Ga2In4N3As3 (Pmm2)

Ga2In4N3As3 was built from Ga2Al4P3As3 (Pmm2; itself made from AlAs by substitution) by replacing P by N, then replacing Al by In.

Our DFT code relaxed the cell in r2SCAN, with our DFT code's soft PAW datasets, plane waves to 500 eV, Gaussian smearing of 0.1 eV. A copy was also relaxed with the hybrid HSE06 (our DFT code) and PBEsol (our DFT code).

Computing times, on virtual CPUs of a shared AMD EPYC server
Method | k-points | One run
r2SCAN (our DFT code) | 8×8×2 | 2 min on 1 CPU
PBEsol (our DFT code) | 8×8×2 | 92 s on 1 CPU
revTPSS (VASP) | 8×8×2 | not given
HSE06 (our DFT code) | 8×8×2 | 3.2 min on 8 CPUs
One run is the wall time to compute the 12-atom cell from scratch, at fixed geometry with those k-points, plus any analysis of its bands, orbitals and charges, which differs between methods.

The hardness isn't simulated, but is estimated as 0.151 times the shear modulus, by Teter's empirical rule. In tests on known covalent crystals, that was typically within 20% of the measured hardness, and at times 50% off. It leaves out the hardening of real samples by alloying, dopants and other defects.

Orthorhombic, Pmm2 (No. 25), with a = 3.802 Å, b = 3.864 Å, c = 16.013 Å
In 1a (0, 0, 0.9693), 1a (0, 0, 0.6445), 1d (1/2, 1/2, 0.5057), 1a (0, 0, 0.3667)
N 1b (0, 1/2, 0.8996), 1b (0, 1/2, 0.5747), 1c (1/2, 0, 0.4387)
Ga 1d (1/2, 1/2, 0.8408), 1d (1/2, 1/2, 0.1684)
As 1c (1/2, 0, 0.7525), 1b (0, 1/2, 0.2601), 1c (1/2, 0, 0.0791)

At 0 K, r2SCAN finds no imaginary vibration at the zone centre.

Property | Method and value
Formation energy (eV/atom) | r2SCAN gives −0.108, HSE06 gives −0.011, PBEsol gives 0.006
Volume per atom (Å³) | r2SCAN gives 19.61, HSE06 gives 19.55, PBEsol gives 19.46
Bulk modulus (GPa) | PBEsol gives 90
Vickers hardness estimate (GPa) | PBEsol gives 5.3
Shear modulus (GPa) | PBEsol gives 35
Debye temperature from elasticity (K) | PBEsol gives 298

It has no band gap in r2SCAN. It has none in HSE06 either.